Relaxed structures: CaTiNbIr2

In CaTiNbIr2, one Ca atom in 5 was replaced by Sc, Ba or Hf. All runs used one cell of 25 atoms, in which the atoms and the lattice relaxed.

CaTiNbIr2 (I-4m2), relaxed in PBEsol:
{"group": "I-4m2", "cell": {"a": 4.329, "c": 10.477}, "sites": [["Ca", "2a", 0, 0, 0], ["Ir", "4e", 0, 0, 0.3779], ["Nb", "2d", 0, 0.5, 0.75], ["Ti", "2c", 0, 0.5, 0.25]]}

CaTiNbIr2 (I-4m2), relaxed in HSE06:
{"group": "I-4m2", "cell": {"a": 4.347, "c": 10.504}, "sites": [["Ca", "2a", 0, 0, 0], ["Ir", "4e", 0, 0, 0.378], ["Nb", "2d", 0, 0.5, 0.75], ["Ti", "2c", 0, 0.5, 0.25]]}

Sc substituting for Ca in CaTiNbIr2 (I-4m2), 1 in 5, relaxed in r2SCAN:
{"group": "I-4", "cell": {"a": 9.726, "c": 10.487}, "sites": [["Ca", "8g", 0.0998, 0.6995, 0.4999], ["Ir", "4e", 0, 0, 0.3786], ["Ir", "8g", 0.0983, 0.7023, 0.8788], ["Ir", "8g", 0.1004, 0.7024, 0.1221], ["Nb", "2d", 0, 0.5, 0.75], ["Nb", "8g", 0.0989, 0.1987, 0.2483], ["Sc", "2a", 0, 0, 0], ["Ti", "2c", 0, 0.5, 0.25], ["Ti", "8g", 0.0997, 0.1999, 0.7507]]}

Sc substituting for Ca in CaTiNbIr2 (I-4m2), 1 in 5, relaxed in PBEsol:
{"group": "I-4", "cell": {"a": 9.657, "c": 10.434}, "sites": [["Ca", "8g", 0.0998, 0.6995, 0.4999], ["Ir", "4e", 0, 0, 0.3783], ["Ir", "8g", 0.0983, 0.7021, 0.8786], ["Ir", "8g", 0.1006, 0.7023, 0.1223], ["Nb", "2d", 0, 0.5, 0.75], ["Nb", "8g", 0.0989, 0.1987, 0.2484], ["Sc", "2a", 0, 0, 0], ["Ti", "2c", 0, 0.5, 0.25], ["Ti", "8g", 0.0997, 0.2, 0.7504]]}

Sc substituting for Ca in CaTiNbIr2 (I-4m2), 1 in 5, relaxed in HSE06:
{"group": "I-4", "cell": {"a": 9.695, "c": 10.458}, "sites": [["Ca", "8g", 0.0999, 0.6994, 0.4998], ["Ir", "4e", 0, 0, 0.3785], ["Ir", "8g", 0.098, 0.7027, 0.879], ["Ir", "8g", 0.1001, 0.7029, 0.122], ["Nb", "2d", 0, 0.5, 0.75], ["Nb", "8g", 0.0989, 0.1986, 0.2483], ["Sc", "2a", 0, 0, 0], ["Ti", "2c", 0, 0.5, 0.25], ["Ti", "8g", 0.0996, 0.1998, 0.7507]]}

Ba substituting for Ca in CaTiNbIr2 (I-4m2), 1 in 5, relaxed in r2SCAN:
{"group": "I-4", "cell": {"a": 9.799, "c": 10.581}, "sites": [["Ba", "2a", 0, 0, 0], ["Ca", "8g", 0.0988, 0.7005, 0.5], ["Ir", "4e", 0, 0, 0.3777], ["Ir", "8g", 0.0999, 0.6975, 0.1231], ["Ir", "8g", 0.1014, 0.6977, 0.8765], ["Nb", "2d", 0, 0.5, 0.75], ["Nb", "8g", 0.101, 0.2014, 0.2523], ["Ti", "2c", 0, 0.5, 0.25], ["Ti", "8g", 0.1006, 0.2009, 0.7474]]}

Ba substituting for Ca in CaTiNbIr2 (I-4m2), 1 in 5, relaxed in PBEsol:
{"group": "I-4", "cell": {"a": 9.726, "c": 10.516}, "sites": [["Ba", "2a", 0, 0, 0], ["Ca", "8g", 0.0987, 0.7006, 0.5], ["Ir", "4e", 0, 0, 0.3774], ["Ir", "8g", 0.0999, 0.6979, 0.1232], ["Ir", "8g", 0.1012, 0.6981, 0.8765], ["Nb", "2d", 0, 0.5, 0.75], ["Nb", "8g", 0.1008, 0.2012, 0.2519], ["Ti", "2c", 0, 0.5, 0.25], ["Ti", "8g", 0.1006, 0.2009, 0.7479]]}

Ba substituting for Ca in CaTiNbIr2 (I-4m2), 1 in 5, relaxed in HSE06:
{"group": "I-4", "cell": {"a": 9.759, "c": 10.567}, "sites": [["Ba", "2a", 0, 0, 0], ["Ca", "8g", 0.0991, 0.7003, 0.5], ["Ir", "4e", 0, 0, 0.3778], ["Ir", "8g", 0.0998, 0.6976, 0.1232], ["Ir", "8g", 0.1012, 0.6979, 0.8764], ["Nb", "2d", 0, 0.5, 0.75], ["Nb", "8g", 0.101, 0.2013, 0.2525], ["Ti", "2c", 0, 0.5, 0.25], ["Ti", "8g", 0.1007, 0.2009, 0.7471]]}

Hf substituting for Ca in CaTiNbIr2 (I-4m2), 1 in 5, relaxed in r2SCAN:
{"group": "I-4", "cell": {"a": 9.716, "c": 10.473}, "sites": [["Ca", "8g", 0.0992, 0.6988, 0.4999], ["Hf", "2a", 0, 0, 0], ["Ir", "4e", 0, 0, 0.3791], ["Ir", "8g", 0.097, 0.7039, 0.8789], ["Ir", "8g", 0.1008, 0.704, 0.1227], ["Nb", "2d", 0, 0.5, 0.75], ["Nb", "8g", 0.0982, 0.1978, 0.2478], ["Ti", "2c", 0, 0.5, 0.25], ["Ti", "8g", 0.0998, 0.2001, 0.7501]]}

Hf substituting for Ca in CaTiNbIr2 (I-4m2), 1 in 5, relaxed in PBEsol:
{"group": "I-4", "cell": {"a": 9.65, "c": 10.413}, "sites": [["Ca", "8g", 0.0994, 0.6988, 0.4999], ["Hf", "2a", 0, 0, 0], ["Ir", "4e", 0, 0, 0.3787], ["Ir", "8g", 0.0971, 0.7038, 0.8788], ["Ir", "8g", 0.1009, 0.704, 0.1227], ["Nb", "2d", 0, 0.5, 0.75], ["Nb", "8g", 0.0983, 0.198, 0.248], ["Ti", "2c", 0, 0.5, 0.25], ["Ti", "8g", 0.0998, 0.2001, 0.7497]]}

Hf substituting for Ca in CaTiNbIr2 (I-4m2), 1 in 5, relaxed in HSE06:
{"group": "I-4", "cell": {"a": 9.688, "c": 10.446}, "sites": [["Ca", "8g", 0.0993, 0.6987, 0.4998], ["Hf", "2a", 0, 0, 0], ["Ir", "4e", 0, 0, 0.3791], ["Ir", "8g", 0.0966, 0.7044, 0.8789], ["Ir", "8g", 0.1005, 0.7046, 0.1227], ["Nb", "2d", 0, 0.5, 0.75], ["Nb", "8g", 0.0982, 0.1977, 0.2479], ["Ti", "2c", 0, 0.5, 0.25], ["Ti", "8g", 0.0998, 0.2001, 0.7499]]}
